Relaxed structures: Sc3RhCo2

Hydrostatic pressure was applied to Sc3RhCo2. The atoms and the lattice relaxed at each pressure.

Sc3RhCo2 (I4/mmm), spin-polarized, relaxed in r2SCAN (VASP):
{"group": "I4/mmm", "cell": {"a": 4.489, "c": 19.046}, "sites": [["Co", "2a", 0, 0, 0], ["Co", "2b", 0, 0, 0.5], ["Co", "4e", 0, 0, 0.1661], ["Rh", "4e", 0, 0, 0.3335], ["Sc", "4d", 0, 0.5, 0.25], ["Sc", "8g", 0, 0.5, 0.0818]]}

Sc3RhCo2 (I4/mmm), spin-polarized, relaxed in PBEsol (VASP):
{"group": "I4/mmm", "cell": {"a": 4.407, "c": 18.69}, "sites": [["Co", "2a", 0, 0, 0], ["Co", "2b", 0, 0, 0.5], ["Co", "4e", 0, 0, 0.1657], ["Rh", "4e", 0, 0, 0.3339], ["Sc", "4d", 0, 0.5, 0.25], ["Sc", "8g", 0, 0.5, 0.0812]]}

Sc3RhCo2 (I4/mmm), at 1.5 GPa, spin-polarized, relaxed in r2SCAN (VASP):
{"group": "I4/mmm", "cell": {"a": 4.47, "c": 18.965}, "sites": [["Co", "2a", 0, 0, 0], ["Co", "2b", 0, 0, 0.5], ["Co", "4e", 0, 0, 0.166], ["Rh", "4e", 0, 0, 0.3336], ["Sc", "4d", 0, 0.5, 0.25], ["Sc", "8g", 0, 0.5, 0.0817]]}

Sc3RhCo2 (I4/mmm), at 1.5 GPa, spin-polarized, relaxed in PBEsol (VASP):
{"group": "I4/mmm", "cell": {"a": 4.393, "c": 18.629}, "sites": [["Co", "2a", 0, 0, 0], ["Co", "2b", 0, 0, 0.5], ["Co", "4e", 0, 0, 0.1657], ["Rh", "4e", 0, 0, 0.3339], ["Sc", "4d", 0, 0.5, 0.25], ["Sc", "8g", 0, 0.5, 0.0811]]}

Sc3RhCo2 (I4/mmm), at 3 GPa, spin-polarized, relaxed in r2SCAN (VASP):
{"group": "I4/mmm", "cell": {"a": 4.451, "c": 18.889}, "sites": [["Co", "2a", 0, 0, 0], ["Co", "2b", 0, 0, 0.5], ["Co", "4e", 0, 0, 0.166], ["Rh", "4e", 0, 0, 0.3336], ["Sc", "4d", 0, 0.5, 0.25], ["Sc", "8g", 0, 0.5, 0.0816]]}

Sc3RhCo2 (I4/mmm), at 3 GPa, spin-polarized, relaxed in PBEsol (VASP):
{"group": "I4/mmm", "cell": {"a": 4.378, "c": 18.565}, "sites": [["Co", "2a", 0, 0, 0], ["Co", "2b", 0, 0, 0.5], ["Co", "4e", 0, 0, 0.1657], ["Rh", "4e", 0, 0, 0.3339], ["Sc", "4d", 0, 0.5, 0.25], ["Sc", "8g", 0, 0.5, 0.0811]]}

Sc3RhCo2 (I4/mmm), at 4.5 GPa, spin-polarized, relaxed in r2SCAN (VASP):
{"group": "I4/mmm", "cell": {"a": 4.434, "c": 18.819}, "sites": [["Co", "2a", 0, 0, 0], ["Co", "2b", 0, 0, 0.5], ["Co", "4e", 0, 0, 0.1659], ["Rh", "4e", 0, 0, 0.3336], ["Sc", "4d", 0, 0.5, 0.25], ["Sc", "8g", 0, 0.5, 0.0816]]}

Sc3RhCo2 (I4/mmm), at 4.5 GPa, spin-polarized, relaxed in PBEsol (VASP):
{"group": "I4/mmm", "cell": {"a": 4.363, "c": 18.503}, "sites": [["Co", "2a", 0, 0, 0], ["Co", "2b", 0, 0, 0.5], ["Co", "4e", 0, 0, 0.1656], ["Rh", "4e", 0, 0, 0.334], ["Sc", "4d", 0, 0.5, 0.25], ["Sc", "8g", 0, 0.5, 0.0811]]}
